Crystal record: Co4Ag (R-3m)

Co4Ag was derived from Co4Cu (R-3m; itself made from Co by substitution) by replacing Cu by Ag.

Method
The geometry is from PBEsol (420 eV cutoff) under symmetry constraints. Single-point runs followed with the hybrid HSE06. Values from the machine-learned potential MACE-MPA-0 and r2SCAN follow a separate relaxation.

Computing times, on virtual CPUs of a shared Intel Xeon server
Method | k-points | One run
PBEsol | 16×16×16 | 3.2 min on 2 CPUs
r2SCAN | 16×16×16 | 2.6 min on 2 CPUs
HSE06 | 13×13×13 | 2.4 min on 16 CPUs
MACE-MPA-0 | n/a | under 1 s on 1 CPU
PBEsol+DMFT (w2dynamics) | 16×16×16 | not given
One run is the wall time to compute the 5-atom cell from scratch, at fixed geometry with those k-points, plus any analysis of its bands, orbitals and charges, which differs between methods. DMFT's k-points and times are for primitive cells, which can have fewer atoms, and one run covers its bands and all the iterations of its loop.

HSE06 tends to make a metal's bands too wide and its moments too large, so a GGA is often nearer to measurement. The density of states is a broadened average over interpolated bands, and can be 20% or more from the value at the Fermi level itself. Bulk Co4Ag was computed with parallel spins. At its relaxed geometry under PBEsol, one antiparallel start ends within 15 meV per magnetic atom, so the true order is left open.

Structure
The crystal is trigonal (R-3m). Its primitive cell in JSON:
{"lattice_angstrom": [[-2.5565, 0.0, 0.0], [1.2782, -2.214, 0.0], [1.2782, 0.738, 10.4223]], "species": ["Co", "Co", "Co", "Co", "Ag"], "fractional": [[0.8149, 0.9075, 0.7224], [0.1851, 0.0925, 0.2776], [0.3972, 0.6986, 0.0959], [0.6028, 0.3014, 0.9041], [0.0, 0.5, 0.5]]}

Properties
Property | PBEsol | HSE06 | MACE-MPA-0 | r2SCAN
Formation energy (eV/atom) | 0.225 | n/a | 0.221 | 0.206
Spin moment per atom (μB) | 1.33 | 1.52 | n/a | 1.48
Volume per atom (Å³) | 11.80 | n/a | 12.48 | 12.20
Bulk modulus (GPa) | n/a | n/a | 158 | n/a
Density of states at E_F (states/eV per atom) | 0.91 | 0.46 | n/a | 0.67

It has no band gap in PBEsol, and the states at the Fermi level are mainly Co d. It has none in HSE06 either. Dynamical mean-field theory (PBEsol+DMFT in w2dynamics; U = 7.3 eV and J = 0.88 eV on Co d) describes the paramagnet at 600 K. Such results depend on U and J. The paramagnet is a metal whose quasiparticles are damped, so its mass enhancement is rough. It has a mass enhancement of 2.6 and unscreened d moments of up to 1.0 μB.

Stability
At 0 K, MACE-MPA-0 finds no imaginary vibration in a supercell of 80 atoms. In PBEsol it is unstable against its elements.